Relaxed structures: InLiO

Biaxial strain was applied to InLiO in the (110) plane. Positive strain is tensile. Indices refer to the conventional cell of the ordered crystal (P4/mmm). The atoms and the rest of the lattice relaxed, so that the only stress is the imposed one.

InLiO (P4/mmm), -1.6% biaxial strain in the (110) plane, relaxed in LDA (VASP):
{"group": "Cmmm", "cell": {"a": 4.078, "b": 4.221, "c": 4.352}, "sites": [["In", "2b", 0, 0.5, 0], ["Li", "2d", 0, 0, 0.5], ["O", "2c", 0, 0.5, 0.5]]}

InLiO (P4/mmm), -0.8% biaxial strain in the (110) plane, relaxed in LDA (VASP):
{"group": "Cmmm", "cell": {"a": 4.112, "b": 4.181, "c": 4.388}, "sites": [["In", "2b", 0, 0.5, 0], ["Li", "2d", 0, 0, 0.5], ["O", "2c", 0, 0.5, 0.5]]}

InLiO (P4/mmm), +0.8% biaxial strain in the (110) plane, relaxed in LDA (VASP):
{"group": "Cmmm", "cell": {"a": 4.11, "b": 4.178, "c": 4.458}, "sites": [["In", "2b", 0, 0.5, 0], ["Li", "2d", 0, 0, 0.5], ["O", "2c", 0, 0.5, 0.5]]}

InLiO (P4/mmm), +1.6% biaxial strain in the (110) plane, relaxed in LDA (VASP):
{"group": "Cmmm", "cell": {"a": 4.076, "b": 4.211, "c": 4.494}, "sites": [["In", "2b", 0, 0.5, 0], ["Li", "2d", 0, 0, 0.5], ["O", "2c", 0, 0.5, 0.5]]}

InLiO (P4/mmm), +1.6% biaxial strain in the (110) plane, other dimensions held, relaxed in LDA (VASP):
{"group": "Cmmm", "cell": {"a": 4.145, "b": 4.211, "c": 4.494}, "sites": [["In", "2b", 0, 0.5, 0], ["Li", "2d", 0, 0, 0.5], ["O", "2c", 0, 0.5, 0.5]]}
